Crystal record: Mn3Fe3Ge2 (Pmmn)

Mn3Fe3Ge2 was derived from Fe3Ge (Fm-3m) by making a 2 + 2 superlattice of Fe and Mn (110) planes.

Method
Structure relaxed by PBEsol in the program Quantum ESPRESSO. Also run on that structure: r2SCAN (VASP). Relaxed separately: the machine-learned potential PET-OMat-S.

Computing times, on virtual CPUs of a shared Intel Xeon server
Method | k-points | One run
PBEsol (Quantum ESPRESSO) | 8×6×4 | 19 min on 16 CPUs
r2SCAN (VASP) | 8×6×4 | not given
PET-OMat-S | n/a | under 1 s on 1 CPU
PBEsol+DMFT (w2dynamics) | 10×6×4 | not given
One run is the wall time to compute the 16-atom cell from scratch, at fixed geometry with those k-points, plus any analysis of its bands, orbitals and charges, which differs between methods. DMFT's k-points and times are for primitive cells, which can have fewer atoms, and one run covers its bands and all the iterations of its loop.

The formation energy's elemental references include antiferromagnetic fcc Mn. The density of states is a broadened average over interpolated bands, and can be 20% or more from the value at the Fermi level itself. The spins were started parallel, and another order may lie lower.

Structure
The crystal is orthorhombic, Pmmn (No. 59, origin choice 1), with a = 3.985 Å, b = 5.639 Å, c = 8.020 Å. Its sites are Mn 2a (0, 0, 0.874), 4e (0, 0.249, 0.125); Fe 2a (0, 0, 0.379), 4e (0, 0.251, 0.626); Ge 2b (1/2, 0, 0.127), 2b (0, 1/2, 0.377).

Properties
Property | Method and value
Formation energy (eV/atom) | PET-OMat-S gives −0.114
Spin moment per atom (μB) | r2SCAN gives 1.72
Volume per atom (Å³) | PET-OMat-S gives 11.62
Bulk modulus (GPa) | PET-OMat-S gives 202
Density of states within 0.4 eV of E_F (states/eV per atom) | r2SCAN gives 0.81

Dynamical mean-field theory (PBEsol+DMFT in w2dynamics; U = 6.6 eV and J = 0.82 eV on Fe d; U = 6 eV and J = 0.76 eV on Mn d) describes the paramagnet at 600 K. Such results depend on U and J. The paramagnet is a bad metal, in which d electrons of Mn and Fe scatter too strongly to form quasiparticles, so it has no mass enhancement. It has unscreened d moments of up to 2.5 μB.

Stability
At 0 K, PET-OMat-S finds no imaginary vibration in a supercell of 64 atoms.